Relaxed structures: TaNb2VN4

In TaNb2VN4, every V atom was replaced by Ru or Hf. Each began in the structure of TaNb2VN4, and the atoms and the lattice relaxed within its symmetry.

TaNb2VN4 (Pmm2), relaxed in r2SCAN (our DFT code):
{"group": "Pmm2", "cell": {"a": 2.827, "b": 5.798, "c": 5.024}, "sites": [["N", "1a", 0, 0, 0.3378], ["N", "1b", 0, 0.5, 0.3433], ["N", "2g", 0, 0.2543, 0.8267], ["Nb", "2h", 0.5, 0.2539, 0.1663], ["Ta", "1c", 0.5, 0, 0.6685], ["V", "1d", 0.5, 0.5, 0.6643]]}

TaNb2VN4 (Pmm2), relaxed in PBEsol (our DFT code):
{"group": "Pmm2", "cell": {"a": 2.81, "b": 5.765, "c": 4.995}, "sites": [["N", "1a", 0, 0, 0.3365], ["N", "1b", 0, 0.5, 0.3454], ["N", "2g", 0, 0.2561, 0.8262], ["Nb", "2h", 0.5, 0.254, 0.1664], ["Ta", "1c", 0.5, 0, 0.6681], ["V", "1d", 0.5, 0.5, 0.6648]]}

TaNb2VN4 (Pmm2), relaxed in optB88-vdW (VASP):
{"group": "Pmm2", "cell": {"a": 2.85, "b": 5.84, "c": 5.06}, "sites": [["N", "1a", 0, 0, 0.3393], ["N", "1b", 0, 0.5, 0.3461], ["N", "2g", 0, 0.2546, 0.8247], ["Nb", "2h", 0.5, 0.254, 0.1664], ["Ta", "1c", 0.5, 0, 0.6683], ["V", "1d", 0.5, 0.5, 0.6641]]}

TaNb2VN4 (Pmm2), relaxed in TM (VASP):
{"group": "Pmm2", "cell": {"a": 2.832, "b": 5.793, "c": 5.018}, "sites": [["N", "1a", 0, 0, 0.3363], ["N", "1b", 0, 0.5, 0.3436], ["N", "2g", 0, 0.2551, 0.8267], ["Nb", "2h", 0.5, 0.2539, 0.1663], ["Ta", "1c", 0.5, 0, 0.668], ["V", "1d", 0.5, 0.5, 0.666]]}

TaNb2VN4 (Pmm2), relaxed in r2SCAN+SOC (our DFT code):
{"group": "Pmm2", "cell": {"a": 2.827, "b": 5.798, "c": 5.024}, "sites": [["N", "1a", 0, 0, 0.3379], ["N", "1b", 0, 0.5, 0.3433], ["N", "2g", 0, 0.2543, 0.8266], ["Nb", "2h", 0.5, 0.2539, 0.1663], ["Ta", "1c", 0.5, 0, 0.6685], ["V", "1d", 0.5, 0.5, 0.6644]]}

TaNb2VN4 (Pmm2), relaxed in HSE06 (our DFT code):
{"group": "Pmm2", "cell": {"a": 2.813, "b": 5.764, "c": 4.995}, "sites": [["N", "1a", 0, 0, 0.3367], ["N", "1b", 0, 0.5, 0.3422], ["N", "2g", 0, 0.2543, 0.8278], ["Nb", "2h", 0.5, 0.2542, 0.1662], ["Ta", "1c", 0.5, 0, 0.6689], ["V", "1d", 0.5, 0.5, 0.6643]]}

TaNb2VN4 (Pmm2), relaxed in HSEsol+SOC (our DFT code):
{"group": "Pmm2", "cell": {"a": 2.797, "b": 5.731, "c": 4.966}, "sites": [["N", "1a", 0, 0, 0.3364], ["N", "1b", 0, 0.5, 0.3435], ["N", "2g", 0, 0.2552, 0.8272], ["Nb", "2h", 0.5, 0.2542, 0.1662], ["Ta", "1c", 0.5, 0, 0.6686], ["V", "1d", 0.5, 0.5, 0.6646]]}

TaNb2RuN4 (Pmm2), unstable to distortion according to a learned potential, relaxed in r2SCAN (our DFT code):
{"group": "Pmm2", "cell": {"a": 2.873, "b": 5.857, "c": 5.059}, "sites": [["N", "1a", 0, 0, 0.3433], ["N", "1b", 0, 0.5, 0.3083], ["N", "2g", 0, 0.2345, 0.8412], ["Nb", "2h", 0.5, 0.2551, 0.165], ["Ru", "1d", 0.5, 0.5, 0.6609], ["Ta", "1c", 0.5, 0, 0.6751]]}

TaNb2RuN4 (Pmm2), unstable to distortion according to a learned potential, relaxed in PBEsol (our DFT code):
{"group": "Pmm2", "cell": {"a": 2.856, "b": 5.82, "c": 5.028}, "sites": [["N", "1a", 0, 0, 0.3411], ["N", "1b", 0, 0.5, 0.3115], ["N", "2g", 0, 0.236, 0.8408], ["Nb", "2h", 0.5, 0.2551, 0.1652], ["Ru", "1d", 0.5, 0.5, 0.662], ["Ta", "1c", 0.5, 0, 0.6735]]}

TaNb2RuN4 (Pmm2), unstable to distortion according to a learned potential, relaxed in optB88-vdW (VASP):
{"group": "Pmm2", "cell": {"a": 2.896, "b": 5.903, "c": 5.098}, "sites": [["N", "1a", 0, 0, 0.3444], ["N", "1b", 0, 0.5, 0.3108], ["N", "2g", 0, 0.2341, 0.8397], ["Nb", "2h", 0.5, 0.2548, 0.1652], ["Ru", "1d", 0.5, 0.5, 0.6608], ["Ta", "1c", 0.5, 0, 0.6742]]}

TaNb2RuN4 (Pmm2), unstable to distortion according to a learned potential, relaxed in r2SCAN+SOC (our DFT code):
{"group": "Pmm2", "cell": {"a": 2.872, "b": 5.857, "c": 5.059}, "sites": [["N", "1a", 0, 0, 0.3433], ["N", "1b", 0, 0.5, 0.3083], ["N", "2g", 0, 0.2344, 0.8412], ["Nb", "2h", 0.5, 0.2551, 0.165], ["Ru", "1d", 0.5, 0.5, 0.6609], ["Ta", "1c", 0.5, 0, 0.675]]}

TaNb2RuN4 (Pmm2), unstable to distortion according to a learned potential, relaxed in HSE06 (our DFT code):
{"group": "Pmm2", "cell": {"a": 2.856, "b": 5.823, "c": 5.032}, "sites": [["N", "1a", 0, 0, 0.3421], ["N", "1b", 0, 0.5, 0.3076], ["N", "2g", 0, 0.2346, 0.8423], ["Nb", "2h", 0.5, 0.2557, 0.1649], ["Ru", "1d", 0.5, 0.5, 0.6605], ["Ta", "1c", 0.5, 0, 0.6754]]}

TaNb2HfN4 (Pmm2), relaxed in r2SCAN (our DFT code):
{"group": "Pmm2", "cell": {"a": 2.881, "b": 5.966, "c": 5.155}, "sites": [["Hf", "1d", 0.5, 0.5, 0.6643], ["N", "1a", 0, 0, 0.3409], ["N", "1b", 0, 0.5, 0.3285], ["N", "2g", 0, 0.2439, 0.8315], ["Nb", "2h", 0.5, 0.2471, 0.1667], ["Ta", "1c", 0.5, 0, 0.6699]]}

TaNb2HfN4 (Pmm2), relaxed in PBEsol (our DFT code):
{"group": "Pmm2", "cell": {"a": 2.864, "b": 5.931, "c": 5.126}, "sites": [["Hf", "1d", 0.5, 0.5, 0.6646], ["N", "1a", 0, 0, 0.3397], ["N", "1b", 0, 0.5, 0.3271], ["N", "2g", 0, 0.2436, 0.8329], ["Nb", "2h", 0.5, 0.2474, 0.1664], ["Ta", "1c", 0.5, 0, 0.6699]]}

TaNb2HfN4 (Pmm2), relaxed in optB88-vdW (VASP):
{"group": "Pmm2", "cell": {"a": 2.902, "b": 5.999, "c": 5.189}, "sites": [["Hf", "1d", 0.5, 0.5, 0.6644], ["N", "1a", 0, 0, 0.3424], ["N", "1b", 0, 0.5, 0.3315], ["N", "2g", 0, 0.2447, 0.8293], ["Nb", "2h", 0.5, 0.2474, 0.1667], ["Ta", "1c", 0.5, 0, 0.6696]]}

TaNb2HfN4 (Pmm2), relaxed in TM (VASP):
{"group": "Pmm2", "cell": {"a": 2.882, "b": 5.95, "c": 5.143}, "sites": [["Hf", "1d", 0.5, 0.5, 0.6646], ["N", "1a", 0, 0, 0.3397], ["N", "1b", 0, 0.5, 0.3291], ["N", "2g", 0, 0.245, 0.8318], ["Nb", "2h", 0.5, 0.2474, 0.1666], ["Ta", "1c", 0.5, 0, 0.6698]]}

TaNb2HfN4 (Pmm2), relaxed in r2SCAN+SOC (our DFT code):
{"group": "Pmm2", "cell": {"a": 2.88, "b": 5.965, "c": 5.153}, "sites": [["Hf", "1d", 0.5, 0.5, 0.6644], ["N", "1a", 0, 0, 0.3409], ["N", "1b", 0, 0.5, 0.3286], ["N", "2g", 0, 0.244, 0.8315], ["Nb", "2h", 0.5, 0.2471, 0.1667], ["Ta", "1c", 0.5, 0, 0.6698]]}

TaNb2HfN4 (Pmm2), relaxed in HSE06 (our DFT code):
{"group": "Pmm2", "cell": {"a": 2.868, "b": 5.947, "c": 5.135}, "sites": [["Hf", "1d", 0.5, 0.5, 0.6643], ["N", "1a", 0, 0, 0.3402], ["N", "1b", 0, 0.5, 0.327], ["N", "2g", 0, 0.2436, 0.8326], ["Nb", "2h", 0.5, 0.2465, 0.1666], ["Ta", "1c", 0.5, 0, 0.6701]]}

TaNb2HfN4 (Pmm2), relaxed in HSEsol+SOC (our DFT code):
{"group": "Pmm2", "cell": {"a": 2.85, "b": 5.912, "c": 5.104}, "sites": [["Hf", "1d", 0.5, 0.5, 0.6645], ["N", "1a", 0, 0, 0.3399], ["N", "1b", 0, 0.5, 0.3271], ["N", "2g", 0, 0.2437, 0.8327], ["Nb", "2h", 0.5, 0.2468, 0.1665], ["Ta", "1c", 0.5, 0, 0.6701]]}

TaNb2HfN4 (Pmm2), held on the lattice of TaNb2VN4, relaxed in r2SCAN (our DFT code):
{"group": "Pmm2", "cell": {"a": 2.827, "b": 5.799, "c": 5.024}, "sites": [["Hf", "1d", 0.5, 0.5, 0.6649], ["N", "1a", 0, 0, 0.3398], ["N", "1b", 0, 0.5, 0.3283], ["N", "2g", 0, 0.2445, 0.8325], ["Nb", "2h", 0.5, 0.2477, 0.1664], ["Ta", "1c", 0.5, 0, 0.6693]]}

TaNb2HfN4 (Pmm2), held on the lattice of TaNb2VN4, relaxed in PBEsol (our DFT code):
{"group": "Pmm2", "cell": {"a": 2.81, "b": 5.765, "c": 4.995}, "sites": [["Hf", "1d", 0.5, 0.5, 0.6651], ["N", "1a", 0, 0, 0.3388], ["N", "1b", 0, 0.5, 0.3273], ["N", "2g", 0, 0.2442, 0.8336], ["Nb", "2h", 0.5, 0.248, 0.1662], ["Ta", "1c", 0.5, 0, 0.6693]]}

TaNb2HfN4 (Pmm2), held on the lattice of TaNb2VN4, relaxed in optB88-vdW (VASP):
{"group": "Pmm2", "cell": {"a": 2.85, "b": 5.84, "c": 5.06}, "sites": [["Hf", "1d", 0.5, 0.5, 0.665], ["N", "1a", 0, 0, 0.3414], ["N", "1b", 0, 0.5, 0.3313], ["N", "2g", 0, 0.2452, 0.8302], ["Nb", "2h", 0.5, 0.2479, 0.1665], ["Ta", "1c", 0.5, 0, 0.6691]]}

TaNb2HfN4 (Pmm2), held on the lattice of TaNb2VN4, relaxed in r2SCAN+SOC (our DFT code):
{"group": "Pmm2", "cell": {"a": 2.827, "b": 5.798, "c": 5.024}, "sites": [["Hf", "1d", 0.5, 0.5, 0.6649], ["N", "1a", 0, 0, 0.3398], ["N", "1b", 0, 0.5, 0.3284], ["N", "2g", 0, 0.2445, 0.8324], ["Nb", "2h", 0.5, 0.2477, 0.1664], ["Ta", "1c", 0.5, 0, 0.6693]]}

TaNb2HfN4 (Pmm2), held on the lattice of TaNb2VN4, relaxed in HSE06 (our DFT code):
{"group": "Pmm2", "cell": {"a": 2.813, "b": 5.764, "c": 4.995}, "sites": [["Hf", "1d", 0.5, 0.5, 0.6649], ["N", "1a", 0, 0, 0.3389], ["N", "1b", 0, 0.5, 0.3271], ["N", "2g", 0, 0.2441, 0.8335], ["Nb", "2h", 0.5, 0.2474, 0.1663], ["Ta", "1c", 0.5, 0, 0.6694]]}
